Relaxed structures: SiGe

Biaxial strain was applied to SiGe in the (0001) plane. Positive strain is tensile. The atoms and the rest of the lattice relaxed, so that the only stress is the imposed one.

SiGe (P-3m1), relaxed in PBE+D2 (ABINIT):
{"group": "P-3m1", "cell": {"a": 3.887, "c": 6.421}, "sites": [["Ge", "2d", "1/3", "2/3", 0.9313], ["Si", "2d", "1/3", "2/3", 0.5577]]}

SiGe (P-3m1), +1% biaxial strain in the (0001) plane, relaxed in r2SCAN (VASP):
{"group": "P-3m1", "cell": {"a": 3.946, "c": 6.442}, "sites": [["Ge", "2d", "1/3", "2/3", 0.9329], ["Si", "2d", "1/3", "2/3", 0.5578]]}

SiGe (P-3m1), +1% biaxial strain in the (0001) plane, relaxed in PBEsol (Quantum ESPRESSO):
{"group": "P-3m1", "cell": {"a": 3.942, "c": 6.423}, "sites": [["Ge", "2d", "1/3", "2/3", 0.933], ["Si", "2d", "1/3", "2/3", 0.5574]]}

SiGe (P-3m1), +1% biaxial strain in the (0001) plane, relaxed in SCAN (GPAW):
{"group": "P-3m1", "cell": {"a": 3.943, "c": 6.438}, "sites": [["Ge", "2d", "1/3", "2/3", 0.9326], ["Si", "2d", "1/3", "2/3", 0.5573]]}

SiGe (P-3m1), +2% biaxial strain in the (0001) plane, relaxed in r2SCAN (VASP):
{"group": "P-3m1", "cell": {"a": 3.985, "c": 6.427}, "sites": [["Ge", "2d", "1/3", "2/3", 0.9337], ["Si", "2d", "1/3", "2/3", 0.5572]]}

SiGe (P-3m1), +2% biaxial strain in the (0001) plane, relaxed in PBEsol (Quantum ESPRESSO):
{"group": "P-3m1", "cell": {"a": 3.981, "c": 6.405}, "sites": [["Ge", "2d", "1/3", "2/3", 0.9339], ["Si", "2d", "1/3", "2/3", 0.5567]]}

SiGe (P-3m1), +2% biaxial strain in the (0001) plane, relaxed in SCAN (GPAW):
{"group": "P-3m1", "cell": {"a": 3.982, "c": 6.422}, "sites": [["Ge", "2d", "1/3", "2/3", 0.9334], ["Si", "2d", "1/3", "2/3", 0.5567]]}

SiGe (P-3m1), +3% biaxial strain in the (0001) plane, relaxed in r2SCAN (VASP):
{"group": "P-3m1", "cell": {"a": 4.024, "c": 6.411}, "sites": [["Ge", "2d", "1/3", "2/3", 0.9344], ["Si", "2d", "1/3", "2/3", 0.5566]]}

SiGe (P-3m1), +3% biaxial strain in the (0001) plane, relaxed in PBEsol (Quantum ESPRESSO):
{"group": "P-3m1", "cell": {"a": 4.02, "c": 6.388}, "sites": [["Ge", "2d", "1/3", "2/3", 0.9347], ["Si", "2d", "1/3", "2/3", 0.556]]}

SiGe (P-3m1), +3% biaxial strain in the (0001) plane, relaxed in PBE+D2 (ABINIT):
{"group": "P-3m1", "cell": {"a": 4.003, "c": 6.366}, "sites": [["Ge", "2d", "1/3", "2/3", 0.9341], ["Si", "2d", "1/3", "2/3", 0.5553]]}

SiGe (P-3m1), +3% biaxial strain in the (0001) plane, relaxed in SCAN (GPAW):
{"group": "P-3m1", "cell": {"a": 4.021, "c": 6.405}, "sites": [["Ge", "2d", "1/3", "2/3", 0.9342], ["Si", "2d", "1/3", "2/3", 0.5561]]}

SiGe (P-3m1), +3% biaxial strain in the (0001) plane, other dimensions held, relaxed in r2SCAN (VASP):
{"group": "P-3m1", "cell": {"a": 4.024, "c": 6.458}, "sites": [["Ge", "2d", "1/3", "2/3", 0.9341], ["Si", "2d", "1/3", "2/3", 0.5571]]}

SiGe (P-3m1), +3% biaxial strain in the (0001) plane, other dimensions held, relaxed in PBEsol (Quantum ESPRESSO):
{"group": "P-3m1", "cell": {"a": 4.02, "c": 6.445}, "sites": [["Ge", "2d", "1/3", "2/3", 0.9342], ["Si", "2d", "1/3", "2/3", 0.5566]]}

SiGe (P-3m1), +3% biaxial strain in the (0001) plane, other dimensions held, relaxed in SCAN (GPAW):
{"group": "P-3m1", "cell": {"a": 4.021, "c": 6.455}, "sites": [["Ge", "2d", "1/3", "2/3", 0.9338], ["Si", "2d", "1/3", "2/3", 0.5566]]}
